Relaxed structures: AgTaS3

Films of AgTaS3 with (001) faces were cut to different thicknesses. Each has the bulk's composition, and bare surfaces. Indices refer to the conventional cell of the ordered crystal (Pnma). The in-plane lattice was held at the bulk's, and all atoms relaxed.

The (001) surface of AgTaS3 (Pnma), 6.1 Å film, relaxed in PBEsol (VASP):
10
Lattice="10.0334 0 0 0 3.5017 0 0 0 17.044" pbc="T T F"
S 5.664 2.626 6.448
S 2.493 2.626 6.598
Ta 4.117 0.875 7.21
S 9.34 0.875 7.607
Ag 7.537 2.626 7.962
Ag 2.52 2.626 9.082
S 4.324 0.875 9.437
Ta 9.133 0.875 9.834
S 7.51 2.626 10.446
S 0.647 2.626 10.596

The (001) surface of AgTaS3 (Pnma), 12.3 Å film, relaxed in PBEsol (VASP):
20
Lattice="10.0334 0 0 0 3.5017 0 0 0 23.1775" pbc="T T F"
S 2.681 2.626 6.549
S 5.858 2.626 6.458
Ta 4.297 0.875 7.184
S 9.51 0.875 7.807
Ag 7.722 2.626 8.001
Ag 2.683 2.626 9.033
S 4.467 0.875 9.418
Ta 9.017 0.875 10.03
S 0.751 2.626 10.493
S 7.397 2.626 10.484
S 2.636 0.875 12.694
S 9.282 0.875 12.685
Ta 1.016 2.626 13.147
S 5.566 2.626 13.759
Ag 7.351 0.875 14.145
Ag 2.311 0.875 15.176
S 0.523 2.626 15.37
Ta 5.737 2.626 15.994
S 7.352 0.875 16.628
S 4.175 0.875 16.72

The (001) surface of AgTaS3 (Pnma), 18.4 Å film, relaxed in PBEsol (VASP):
30
Lattice="10.0334 0 0 0 3.5017 0 0 0 29.311" pbc="T T F"
S 2.617 2.626 6.532
S 5.795 2.626 6.453
Ta 4.231 0.875 7.174
S 9.43 0.875 7.815
Ag 7.643 2.626 8.017
Ag 2.609 2.626 9.016
S 4.394 0.875 9.409
Ta 8.948 0.875 10.039
S 0.687 2.626 10.487
S 7.331 2.626 10.503
S 2.589 0.875 12.667
S 9.237 0.875 12.691
Ta 0.97 2.626 13.137
S 5.53 2.626 13.939
Ag 7.306 0.875 14.164
Ag 2.289 0.875 15.147
S 0.513 2.626 15.372
Ta 5.987 2.626 16.174
S 4.22 0.875 16.62
S 7.605 0.875 16.644
S 2.314 2.626 18.807
S 5.704 2.626 18.824
Ta 3.932 0.875 19.272
S 9.41 0.875 19.902
Ag 7.626 2.626 20.295
Ag 2.626 2.626 21.294
S 4.414 0.875 21.496
Ta 9.248 0.875 22.137
S 7.634 2.626 22.779
S 0.778 2.626 22.858
